Cubic SrScZnTaO6 from first principles

This crystal was built from SrLaZnNbO6 (F-43m) by replacing Nb by Ta, then replacing La by Sc.

VASP relaxed the cell in PBE, with PBE PAW potentials (O, Sc_sv, Zn, Sr_sv, Ta_pv), a 520 eV cutoff, Gaussian smearing of 0.02 eV, at least 30 steps in each loop of a response to a field. A copy was also relaxed with the machine-learned potential MACE-MPA-0.

Computing times, on virtual CPUs of a shared server
Method | k-points | One run
PBE (VASP) | 6×6×6 | 63 s on 1 CPU
MACE-MPA-0 | n/a | under 1 s on 1 CPU
One run is the wall time to compute the 10-atom cell from scratch, at fixed geometry with those k-points, plus any analysis of its bands, orbitals and charges, which differs between methods.

A machine-learned potential finds that this structure, once disturbed, distorts and gains at least 365 meV per atom.

The crystal is cubic (F-43m). Its primitive cell in extended XYZ format, in Å:
10
Lattice="0 3.9876 3.9876 3.9876 0 3.9876 3.9876 3.9876 0" pbc="T T T"
O 2.021 3.988 3.988
O 3.988 3.988 5.954
O 3.988 5.954 3.988
O 3.988 2.021 3.988
O 3.988 3.988 2.021
O 5.954 3.988 3.988
Zn 0 0 0
Sr 1.994 1.994 1.994
Ta 3.988 3.988 3.988
Sc 5.981 5.981 5.981

Ta has 6 O at 1.97 Å; Zn has 6 O at 2.02 Å.

Property | Method and value
Band gap (eV) | PBE gives 0.71
Formation energy (eV/atom) | PBE gives −2.372, MACE-MPA-0 gives −2.522
Volume per atom (Å³) | PBE gives 12.68, MACE-MPA-0 gives 12.67
Harmonic-mean electron mass (m_e) | PBE gives 1.269

In PBE the gap is indirect; the valence edge is mainly O p and Zn d; the conduction edge is mainly Sc d.

At 0 K, MACE-MPA-0 finds it unstable, with imaginary vibration at the zone centre (down to 326i cm⁻¹).